Computed properties of Al5As2Sb3 (Cm)

The starting structure is that of AlSb (F-43m), with 2/5 of the Sb replaced by As in one ordered arrangement.

How was it computed?
Structure relaxed by HSE06 in our DFT code. Relaxed separately: r2SCAN (our DFT code) and the machine-learned potential PET-OMat-S.

Computing times, on virtual CPUs of a shared AMD EPYC server
Method | k-points | One run
HSE06 (our DFT code) | 7×7×7 | 73 s on 12 CPUs
HSE06 (VASP) | 4×4×4 | not given
r2SCAN (our DFT code) | 7×7×7 | 3.4 min on 1 CPU
MS2 (VASP) | 7×7×7 | not given
OFR2 (VASP) | 7×7×7 | not given
HSE12s (VASP) | 4×4×4 | not given
PET-OMat-S | n/a | under 1 s on 1 CPU
One run is the wall time to compute the 10-atom cell from scratch, at fixed geometry with those k-points, plus any analysis of its bands, orbitals and charges, which differs between methods. Semilocal runs correct the energies, forces and stresses of HSE06 (VASP) and HSE12s (VASP) for a coarse k-mesh, and a single run's time leaves them out.

Spin-orbit coupling is left out of the properties listed below, though the crystal holds Sb.

Where are the atoms?
data_Al5As2Sb3
_symmetry_space_group_name_H-M 'Cm'
_symmetry_Int_Tables_number 8
_cell_length_a 13.984
_cell_length_b 4.225
_cell_length_c 10.353
_cell_angle_alpha 90
_cell_angle_beta 119.5
_cell_angle_gamma 90
loop_
_atom_site_label
_atom_site_fract_x
_atom_site_fract_y
_atom_site_fract_z
Al1 0.0048 0 0.0008
Al2 0.598 0 0.4142
Al3 0.1996 0 0.7868
Al4 0.8125 0 0.2156
Al5 0.3855 0 0.5819
As1 0.1951 0 0.5451
As2 0.4024 0 0.3536
Sb1 0.6068 0 0.163
Sb2 0.8008 0 0.9507
Sb3 0.9944 0 0.7382

What is known of its stability?
At 0 K, PBEsol in our DFT code finds no imaginary vibration at the zone centre.

What does the calculation predict?
Property | HSE06 | r2SCAN | PET-OMat-S
Band gap (eV) | 1.67 | 1.40 | n/a
Formation energy (eV/atom) | −0.398 | −0.388 | −0.259
Volume per atom (Å³) | 26.62 | 26.67 | 27.37
Bulk modulus (GPa) | n/a | n/a | 55

In HSE06 the gap is indirect; the valence edge is mainly Sb p.